CaLaRhCo (Amm2)

This crystal was built from CaLaIrNi (Amm2) by replacing Ir by Rh, then replacing Ni by Co.

The geometry is from PBEsol (420 eV cutoff) under symmetry constraints. Values from the machine-learned potential MACE-MPA-0 and r2SCAN follow a separate relaxation.

Computing times, on virtual CPUs of a shared Intel Xeon server
Method | k-points | One run
PBEsol | 10×11×11 | 2 min on 2 CPUs
r2SCAN | 10×11×11 | 2.6 min on 2 CPUs
MACE-MPA-0 | n/a | under 1 s on 1 CPU
One run is the wall time to compute the 4-atom cell from scratch, at fixed geometry with those k-points, plus any analysis of its bands, orbitals and charges, which differs between methods.

The Fermi velocity is from interpolated bands, which at times puts it 10 to 20% too low. The density of states is a broadened average over interpolated bands, and can be 20% or more from the value at the Fermi level itself. Bulk CaLaRhCo was computed with parallel spins. At its relaxed geometry under PBEsol, one antiparallel start ends within 15 meV per magnetic atom, so the true order is left open.

Orthorhombic, Amm2 (No. 38), with a = 4.241 Å, b = 4.263 Å, c = 10.020 Å
Ca 2a (0, 0, 0.0037)
Co 2b (1/2, 0, 0.4032)
La 2b (1/2, 0, 0.7136)
Rh 2a (0, 0, 0.3086)

Property | Method and value
Formation energy (eV/atom) | PBEsol gives −0.178, MACE-MPA-0 gives −0.279
Spin moment per atom (μB) | PBEsol gives 0.18, r2SCAN gives 0.37
Volume per atom (Å³) | PBEsol gives 22.64, MACE-MPA-0 gives 23.67
Bulk modulus (GPa) | MACE-MPA-0 gives 51
Density of states at E_F (states/eV per atom) | PBEsol gives 0.82, r2SCAN gives 0.80
Highest phonon at Γ (cm⁻¹) | PBEsol gives 287, MACE-MPA-0 gives 226
Mean Fermi velocity (10⁵ m/s) | PBEsol gives 2.0, r2SCAN gives 2.7

It has no band gap in PBEsol. The hybrid HSE06 in a DFT program has no result, as it relaxes the crystal to another structure.

At 0 K, PBEsol finds no imaginary vibration at the zone centre.